Relaxed structures: Sr5CaO6

In Sr5CaO6, a fraction x of the Sr atoms was replaced by Ba. Every composition used one cell of 12 atoms with 5 of these sites, and the atoms and the lattice relaxed.

Ba2Sr3CaO6 (C2), relaxed in PBEsol (VASP):
{"group": "C2", "cell": {"a": 6.389, "b": 11.058, "c": 6.349, "beta": 109.54}, "sites": [["Ba", "2a", 0, 0.3341, 0], ["Ba", "2b", 0, 0.1678, 0.5], ["Ca", "2b", 0, 0.5049, 0.5], ["O", "4c", 0.2262, 0.6554, 0.7439], ["O", "4c", 0.2394, 0.8433, 0.2541], ["O", "4c", 0.2419, 0.4997, 0.2549], ["Sr", "2a", 0, 0.6642, 0], ["Sr", "2a", 0, 0.9984, 0], ["Sr", "2b", 0, 0.8337, 0.5]]}

Ba2Sr3CaO6 (C2), relaxed in r2SCAN (VASP):
{"group": "C2", "cell": {"a": 6.439, "b": 11.147, "c": 6.399, "beta": 109.57}, "sites": [["Ba", "2a", 0, 0.3342, 0], ["Ba", "2b", 0, 0.1676, 0.5], ["Ca", "2b", 0, 0.5046, 0.5], ["O", "4c", 0.2259, 0.6554, 0.7448], ["O", "4c", 0.2389, 0.8436, 0.2546], ["O", "4c", 0.2419, 0.4997, 0.2552], ["Sr", "2a", 0, 0.6642, 0], ["Sr", "2a", 0, 0.9984, 0], ["Sr", "2b", 0, 0.8336, 0.5]]}

Ba3Sr2CaO6 (C2), relaxed in PBEsol (VASP):
{"group": "C2", "cell": {"a": 6.476, "b": 11.16, "c": 6.407, "beta": 109.06}, "sites": [["Ba", "2a", 0, 0.0004, 0], ["Ba", "2a", 0, 0.3367, 0], ["Ba", "2b", 0, 0.169, 0.5], ["Ca", "2b", 0, 0.5094, 0.5], ["O", "4c", 0.2186, 0.6601, 0.7377], ["O", "4c", 0.2317, 0.4987, 0.2637], ["O", "4c", 0.2404, 0.8347, 0.2522], ["Sr", "2a", 0, 0.6657, 0], ["Sr", "2b", 0, 0.8318, 0.5]]}

Ba3Sr2CaO6 (C2), relaxed in r2SCAN (VASP):
{"group": "C2", "cell": {"a": 6.532, "b": 11.247, "c": 6.46, "beta": 109.12}, "sites": [["Ba", "2a", 0, 0.3361, 0], ["Ba", "2a", 0, 0.9998, 0], ["Ba", "2b", 0, 0.1683, 0.5], ["Ca", "2b", 0, 0.508, 0.5], ["O", "4c", 0.2181, 0.6608, 0.7389], ["O", "4c", 0.2311, 0.4991, 0.2633], ["O", "4c", 0.2419, 0.836, 0.255], ["Sr", "2a", 0, 0.665, 0], ["Sr", "2b", 0, 0.8312, 0.5]]}

Ba4SrCaO6 (C2/m), relaxed in HSE06 (VASP):
{"group": "C2/m", "cell": {"a": 6.548, "b": 11.454, "c": 6.542, "beta": 109.94}, "sites": [["Ba", "4g", 0, 0.3366, 0], ["Ba", "4h", 0, 0.1659, 0.5], ["Ca", "2d", 0, 0.5, 0.5], ["O", "4i", 0.2434, 0.5, 0.2522], ["O", "8j", 0.2418, 0.3504, 0.7433], ["Sr", "2a", 0, 0, 0]]}

Ba5CaO6 (C2/m), relaxed in PBEsol (VASP):
{"group": "C2/m", "cell": {"a": 6.597, "b": 11.428, "c": 6.562, "beta": 109.5}, "sites": [["Ba", "2a", 0, 0, 0], ["Ba", "4g", 0, 0.337, 0], ["Ba", "4h", 0, 0.1677, 0.5], ["Ca", "2d", 0, 0.5, 0.5], ["O", "4i", 0.231, 0.5, 0.2577], ["O", "8j", 0.234, 0.3453, 0.7376]]}

Ba5CaO6 (C2/m), relaxed in r2SCAN (VASP):
{"group": "C2/m", "cell": {"a": 6.658, "b": 11.535, "c": 6.623, "beta": 109.52}, "sites": [["Ba", "2a", 0, 0, 0], ["Ba", "4g", 0, 0.3371, 0], ["Ba", "4h", 0, 0.1676, 0.5], ["Ca", "2d", 0, 0.5, 0.5], ["O", "4i", 0.2309, 0.5, 0.2591], ["O", "8j", 0.2341, 0.3453, 0.738]]}
